Orthorhombic Mo8Co3Ir5 from first principles

This crystal was derived from MoIr (Pmma) by replacing 37.5% of the Ir by Co in an ordered pattern.

Method
The geometry is from r2SCAN (VASP, 450 eV cutoff) under symmetry constraints. Values from PBEsol (VASP) and the machine-learned potential SevenNet-0 follow a separate relaxation.

Computing times, on virtual CPUs of a shared Intel Xeon server
Method | k-points | One run
r2SCAN (VASP) | 6×6×6 | 6.7 min on 16 CPUs
PBEsol (VASP) | 6×6×6 | 3.2 min on 8 CPUs
SevenNet-0 | n/a | under 1 s on 1 CPU
One run is the wall time to compute the 16-atom cell from scratch, at fixed geometry with those k-points, plus any analysis of its bands, orbitals and charges, which differs between methods.

The properties listed below are for a state with no moment on Co. The density of states is a broadened average over interpolated bands, and can be 20% or more from the value at the Fermi level itself.

Structure
The crystal is orthorhombic, Fmm2 (No. 42), with a = 8.759 Å, b = 10.825 Å, c = 9.501 Å. Its sites are Mo 16e (0.247, 0.1261, 0.164), 8c (0, 0.3737, 0.340), 8c (0, 0.1252, 0.336); Co 8b (1/4, 1/4, 0.413), 4a (0, 0, 0.086); Ir 8d (0.253, 0, 0.414), 8c (0, 0.2478, 0.083), 4a (0, 0, 0.588).

Properties
Method | Formation energy (eV/atom) | Volume per atom (Å³) | Bulk modulus (GPa) | Density of states within 0.4 eV of E_F (states/eV per atom)
r2SCAN | −0.141 | 14.08 | n/a | 0.80
PBEsol | −0.209 | 13.84 | n/a | 0.83
SevenNet-0 | −0.236 | 14.33 | 246 | n/a

It has no band gap in r2SCAN, and the states at the Fermi level are mainly Mo d and Co d.

Stability
At 0 K, SevenNet-0 finds no imaginary vibration at the zone centre. Its r2SCAN energy of mixing from MoIr and MoCo in the Pmma structure is +13 meV/atom.